Relaxed structures: Mg2GaSbN4

In Mg2GaSbN4, one Mg atom in 8 was replaced by Na, In or Au. All runs used one cell of 32 atoms, in which the atoms and the lattice relaxed.

Mg2GaSbN4 (Pmn21), relaxed in r2SCAN:
{"group": "Pmn2_1", "cell": {"a": 6.55, "b": 5.872, "c": 5.34}, "sites": [["Ga", "2a", 0, 0.3377, 0.4956], ["Mg", "4b", 0.2497, 0.1658, 0.0007], ["N", "2a", 0, 0.3436, 0.1305], ["N", "2a", 0, 0.6499, 0.6219], ["N", "4b", 0.2482, 0.1757, 0.607], ["Sb", "2a", 0, 0.6579, 0.9952]]}

Na substituting for Mg in Mg2GaSbN4 (Pmn21), 1 in 8, spin-polarized, relaxed in r2SCAN:
32
Lattice="-0.0008 5.9568 5.3876 -0.0019 -5.9505 5.3805 6.5098 0.0038 5.3824" pbc="T T T"
Mg 1.628 0.996 2.669
N 1.647 1.226 4.713
Mg 4.849 -0.958 5.407
Na 1.628 -0.908 5.417
Ga 3.253 2.028 5.405
Sb 0.002 2.054 5.406
N 3.265 -3.886 7.363
N 3.252 2.044 7.357
N 0.001 2.081 7.403
N 6.494 2.107 7.409
N 4.885 -1.037 7.5
N 1.612 4.906 7.48
N 1.611 -1.026 7.721
Ga 6.505 -2.03 8.047
Sb 3.258 -2.044 8.127
Mg 1.63 0.996 8.101
Mg 4.876 0.985 8.082
Sb 3.257 3.9 8.054
N 6.411 -2.135 9.981
N 3.355 3.764 10.045
N 3.316 -2.079 10.134
N 6.443 3.918 10.086
N 4.852 -4.922 10.188
N 4.885 1.033 10.192
N 1.636 1.054 10.218
Mg 1.621 -0.978 10.71
Sb 6.491 -3.938 10.799
Mg 4.919 -0.953 10.788
Ga 3.266 1.982 10.803
N 4.897 -1.033 12.882
Ga 6.504 -2.009 13.506
Mg 4.88 0.99 13.461

Na substituting for Mg in Mg2GaSbN4 (Pmn21), 1 in 8, spin-polarized, relaxed in PBEsol:
32
Lattice="-0.0011 5.972 5.3877 -0.0018 -5.9647 5.3796 6.5062 0.004 5.3819" pbc="T T T"
Mg 1.627 0.995 2.664
N 1.648 1.224 4.713
Mg 4.847 -0.959 5.404
Na 1.626 -0.915 5.413
Ga 3.252 2.033 5.406
Sb 0 2.062 5.405
N 3.263 -3.899 7.358
N 3.251 2.048 7.355
N 0.001 2.089 7.407
N 6.491 2.114 7.411
N 4.887 -1.036 7.498
N 1.61 4.92 7.48
N 1.608 -1.026 7.723
Sb 3.26 -2.055 8.122
Ga 6.502 -2.036 8.05
Mg 1.63 1.001 8.101
Mg 4.874 0.987 8.081
Sb 3.256 3.906 8.063
N 6.399 -2.134 9.98
N 3.31 -2.088 10.135
N 3.359 3.776 10.054
N 6.446 3.931 10.079
N 4.845 -4.937 10.186
N 4.88 1.032 10.191
N 1.636 1.056 10.217
Mg 1.621 -0.975 10.715
Sb 6.485 -3.938 10.793
Mg 4.915 -0.953 10.788
Ga 3.265 1.995 10.797
N 4.897 -1.032 12.882
Ga 6.497 -2.018 13.5
Mg 4.876 0.992 13.46

In substituting for Mg in Mg2GaSbN4 (Pmn21), 1 in 8, relaxed in r2SCAN:
32
Lattice="0.0008 5.8949 5.3824 -0.0007 -5.8959 5.3835 6.6265 0.0003 5.3831" pbc="T T T"
Mg 1.661 0.995 2.649
N 3.353 -2.089 4.699
N 1.684 1.095 4.765
In 1.655 -0.965 5.392
Mg 4.986 -0.976 5.384
Ga 3.336 2.001 5.414
N 3.322 -3.866 7.371
N 3.311 2.011 7.367
N 0.001 2.056 7.417
N 6.621 2.067 7.418
N 4.991 -1.037 7.493
N 1.638 4.859 7.505
N 1.635 -1.031 7.569
Sb 3.343 -2.021 8.124
Ga 6.624 -1.993 8.061
Mg 1.658 1.006 8.108
Mg 4.966 0.976 8.074
Sb 3.322 3.883 8.052
N 6.581 -2.048 10.037
N 3.316 -2.061 10.127
N 6.625 3.875 10.07
N 4.941 -4.866 10.185
N 1.676 1.038 10.209
N 4.946 1.036 10.184
Sb 6.612 -3.918 10.798
Mg 1.653 -0.985 10.764
Mg 4.956 -0.968 10.768
Ga 3.319 1.963 10.8
Sb 6.602 2.02 10.794
N 4.998 -1.038 12.873
Ga 6.602 -2.003 13.504
Mg 4.971 0.974 13.455

In substituting for Mg in Mg2GaSbN4 (Pmn21), 1 in 8, relaxed in PBEsol:
32
Lattice="0.0014 5.9043 5.3841 -0.0014 -5.9053 5.3851 6.6193 0.001 5.3847" pbc="T T T"
Mg 1.66 0.993 2.651
N 3.348 -2.091 4.706
N 1.685 1.089 4.767
In 1.653 -0.968 5.396
Mg 4.98 -0.974 5.386
Ga 3.332 2.005 5.415
N 3.317 -3.876 7.37
N 3.307 2.012 7.367
N 0.001 2.061 7.423
N 6.614 2.072 7.424
N 4.988 -1.035 7.495
N 1.634 4.869 7.504
N 1.63 -1.031 7.568
Sb 3.339 -2.028 8.124
Ga 6.617 -1.996 8.062
Mg 1.656 1.006 8.11
Mg 4.961 0.978 8.077
Sb 3.317 3.887 8.054
N 6.575 -2.044 10.037
N 3.311 -2.067 10.132
N 6.619 3.884 10.069
N 4.934 -4.873 10.187
N 1.677 1.037 10.211
N 4.938 1.037 10.187
Sb 6.606 -3.918 10.802
Mg 1.65 -0.985 10.767
Mg 4.95 -0.967 10.772
Ga 3.315 1.97 10.803
Sb 6.595 2.027 10.798
N 4.994 -1.037 12.878
Ga 6.594 -2.008 13.506
Mg 4.966 0.976 13.459

Au substituting for Mg in Mg2GaSbN4 (Pmn21), 1 in 8, spin-polarized, relaxed in r2SCAN:
32
Lattice="0.0034 5.9591 5.3518 -0.0471 -5.9465 5.3376 6.532 0.0341 5.3184" pbc="T T T"
N 0.013 2.067 2.044
Ga -0.012 -2.034 2.672
Mg 1.671 0.981 2.653
N 3.307 -2.147 4.659
N 1.712 1.276 4.739
Mg 4.836 -0.961 5.317
Au 1.301 -0.711 5.266
Sb -0.011 -3.995 5.39
Ga 3.348 2.099 5.369
N 3.245 -3.888 7.294
N 3.271 2.071 7.302
N 4.89 -1.026 7.426
N -0.02 2.088 7.371
N 1.607 4.904 7.44
N 1.545 -1.035 7.558
Sb 3.253 -2.036 8.007
Mg 1.631 1.011 7.998
Mg 4.895 0.999 8.001
Sb 3.261 3.917 8.05
N 6.443 -2.146 9.948
N 3.273 -2.027 10.003
N 6.509 3.961 9.985
N 4.855 -4.894 10.097
N 1.645 1.024 10.118
N 4.892 1.071 10.098
Mg 1.6 -0.992 10.658
Mg 4.914 -0.937 10.677
Ga 3.253 2.023 10.689
Sb 6.499 2.111 10.699
N 4.85 -1.023 12.772
Mg 4.882 1 13.336
Ga 6.451 -2 13.374

Au substituting for Mg in Mg2GaSbN4 (Pmn21), 1 in 8, spin-polarized, relaxed in PBEsol:
32
Lattice="0.0119 5.9649 5.3625 -0.058 -5.9481 5.3436 6.5155 0.047 5.3252" pbc="T T T"
N 0.018 2.07 2.054
Ga -0.017 -2.035 2.671
Mg 1.671 0.975 2.662
N 3.258 -2.122 4.667
N 1.724 1.264 4.749
Au 1.309 -0.719 5.248
Mg 4.811 -0.947 5.331
Sb -0.014 -3.991 5.4
Ga 3.348 2.109 5.381
N 3.228 -3.883 7.301
N 3.267 2.077 7.314
N 4.871 -1.013 7.438
N -0.017 2.091 7.39
N 1.6 4.913 7.434
N 1.528 -1.025 7.569
Sb 3.229 -2.029 8.021
Mg 1.632 1.009 8.011
Mg 4.889 1.008 8.017
Sb 3.252 3.928 8.053
N 6.44 -2.121 9.959
N 3.269 -2.023 10.025
N 6.485 3.974 10
N 4.838 -4.886 10.11
N 1.65 1.03 10.133
N 4.876 1.091 10.114
Mg 1.587 -0.988 10.661
Mg 4.901 -0.918 10.696
Ga 3.242 2.04 10.711
Sb 6.493 2.121 10.72
N 4.833 -1.007 12.792
Ga 6.434 -1.986 13.393
Mg 4.872 1.015 13.361
